Cubic ZrNi3B from first principles

This crystal was derived from ZrRh3B (Pm-3m) by replacing Rh by Ni.

Method
r2SCAN: meta-GGA DFT (our DFT code), gave the structure
HSE06: hybrid DFT (our DFT code), relaxed for itself
PBEsol: plane-wave DFT (our DFT code), relaxed for itself
RPA@r2SCAN: random-phase approximation (VASP), at the r2SCAN geometry

Computing times, on virtual CPUs of a shared AMD EPYC server
Method | k-points | One run
r2SCAN (our DFT code) | 8×8×8 | 21 s on 1 CPU
r2SCAN (GPAW) | 8×8×8 | not given
PBEsol (our DFT code) | 8×8×8 | 12 s on 1 CPU
rSCAN (GPAW) | 8×8×8 | not given
HSE06 (our DFT code) | 8×8×8 | 24 s on 4 CPUs
RPA@r2SCAN (VASP) | n/a | not given
PBEsol+DMFT (w2dynamics) | 16×16×16 | not given
One run is the wall time to compute the 5-atom cell from scratch, at fixed geometry with those k-points, plus any analysis of its bands, orbitals and charges, which differs between methods. The RPA's time for a cell covers about twenty starts of its program, on the primitive cell and several k-meshes, which count as one run. DMFT's k-points and times are for primitive cells, which can have fewer atoms, and one run covers its bands and all the iterations of its loop.

A machine-learned potential finds that this structure, once disturbed, distorts and gains at least 156 meV per atom. The properties listed below are for a state with no moment on Ni. The RPA's numerical error is about 5 meV per atom in a crystal with a clear gap and 15 in one without, or at times three times that, so it doesn't resolve smaller differences. Its formation energies count from magnetic elements whose own energies can be 0.1 to 0.2 eV per atom off. HSE06 tends to make a metal's bands too wide and its moments too large, so a GGA is often nearer to measurement. The density of states is a broadened average over interpolated bands, and can be 20% or more from the value at the Fermi level itself.

Structure
The crystal is cubic (Pm-3m). Its primitive cell in POSCAR format:
ZrNi3B
1.0
3.9068 0 0
0 3.9068 0
0 0 3.9068
B Zr Ni
1 1 3
Direct
0.5 0.5 0.5
0 0 0
0 0.5 0.5
0.5 0 0.5
0.5 0.5 0

Properties
Formation energy (eV/atom): r2SCAN gives −0.313, HSE06 gives −0.291, PBEsol gives −0.353, RPA@r2SCAN gives −0.273
Volume per atom (Å³): r2SCAN gives 11.93, HSE06 gives 11.87, PBEsol gives 11.79
Bulk modulus (GPa): PBEsol gives 203
Density of states at E_F (states/eV per atom): r2SCAN gives 0.88, HSE06 gives 0.59, PBEsol gives 0.93
Highest phonon at Γ (cm⁻¹): r2SCAN gives 624, HSE06 gives 612, PBEsol gives 643

It has no band gap in r2SCAN. It has none in HSE06 either. Dynamical mean-field theory (PBEsol+DMFT in w2dynamics; U = 8.5 eV and J = 0.93 eV on Ni d) describes the paramagnet at 600 K. Such results depend on U and J. The paramagnet is a Fermi liquid. It has a mass enhancement of 1.3 and no large unscreened d moment.

Stability
At 0 K, r2SCAN finds it unstable, with imaginary vibration at the zone centre (down to 107i cm⁻¹).